Relaxed structures: Sb2RuAlO6

Hydrostatic pressure was applied to Sb2RuAlO6. The atoms and the lattice relaxed at each pressure.

Sb2RuAlO6 (C2/m), at 3 GPa, spin-polarized, relaxed in PBEsol (VASP):
{"group": "C2/m", "cell": {"a": 5.738, "b": 5.283, "c": 7.538, "beta": 93.09}, "sites": [["Al", "2d", 0, 0.5, 0.5], ["O", "4e", 0.25, 0.25, 0], ["O", "4f", 0.25, 0.25, 0.5], ["O", "4i", 0.0444, 0.5, 0.7408], ["Ru", "2b", 0, 0.5, 0], ["Sb", "4i", 0.0979, 0, 0.2572]]}

Sb2RuAlO6 (C2/m), at 6 GPa, spin-polarized, relaxed in PBEsol (VASP):
{"group": "C2/m", "cell": {"a": 5.688, "b": 5.259, "c": 7.504, "beta": 93.36}, "sites": [["Al", "2d", 0, 0.5, 0.5], ["O", "4e", 0.25, 0.25, 0], ["O", "4f", 0.25, 0.25, 0.5], ["O", "4i", 0.046, 0.5, 0.741], ["Ru", "2b", 0, 0.5, 0], ["Sb", "4i", 0.092, 0, 0.2572]]}

Sb2RuAlO6 (C2/m), at 12 GPa, spin-polarized, relaxed in PBEsol (VASP):
{"group": "C2/m", "cell": {"a": 5.602, "b": 5.217, "c": 7.44, "beta": 93.8}, "sites": [["Al", "2d", 0, 0.5, 0.5], ["O", "4e", 0.25, 0.25, 0], ["O", "4f", 0.25, 0.25, 0.5], ["O", "4i", 0.0485, 0.5, 0.7414], ["Ru", "2b", 0, 0.5, 0], ["Sb", "4i", 0.0816, 0, 0.2573]]}
